Computed properties of Pt6AgAuZn4 (I4/mmm)

This crystal was modelled from Pd3AgZn2 (P4/mmm) by replacing 50% of the Ag by Au in an ordered pattern, then replacing Pd by Pt.

Our DFT code relaxed the cell in r2SCAN, with our DFT code's soft PAW datasets, plane waves to 500 eV, Gaussian smearing of 0.1 eV. That geometry also served for the hybrid HSE06 (our DFT code). A copy was also relaxed with PBEsol (our DFT code) and the machine-learned potential PET-OMat-S.

Computing times, on virtual CPUs of a shared Intel Xeon server
Method | k-points | One run
r2SCAN (our DFT code) | 8×8×8 | 3 min on 1 CPU
r2SCAN (VASP) | 8×8×8 | not given
PBEsol (our DFT code) | 8×8×8 | 99 s on 1 CPU
r2SCAN+rVV10 (our DFT code) | 8×8×8 | 2 min on 1 CPU
HSE06 (our DFT code) | 8×8×8 | 96 s on 16 CPUs
PET-OMat-S | n/a | under 1 s on 1 CPU
One run is the wall time to compute the 12-atom cell from scratch, at fixed geometry with those k-points, plus any analysis of its bands, orbitals and charges, which differs between methods.

HSE06 tends to make a metal's bands too wide and its moments too large, so a GGA is often nearer to measurement. The density of states is a broadened average over interpolated bands, and can be 20% or more from the value at the Fermi level itself.

The crystal is tetragonal, I4/mmm (No. 139), with a = 4.034 Å, c = 21.899 Å. Its sites are Zn 4e (0, 0, 0.3296), 4e (0, 0, 0.1701); Pt 4d (0, 1/2, 1/4), 8g (0, 1/2, 0.0938); Au 2b (0, 0, 1/2); Ag 2a (0, 0, 0).

Property | r2SCAN | HSE06 | PBEsol | PET-OMat-S
Formation energy (eV/atom) | −0.434 | n/a | −0.381 | −0.389
Volume per atom (Å³) | 14.85 | n/a | 14.58 | 15.28
Bulk modulus (GPa) | n/a | n/a | 204 | 169
Density of states within 0.4 eV of E_F (states/eV per atom) | 0.29 | 0.23 | 0.32 | n/a
Shear modulus (GPa) | n/a | n/a | 61 | 51
Debye temperature from elasticity (K) | n/a | n/a | 264 | 243
Highest phonon at Γ (cm⁻¹) | n/a | n/a | 222 | 210

It has no band gap in r2SCAN. It has none in HSE06 either.

At 0 K, PBEsol finds no imaginary vibration at the zone centre.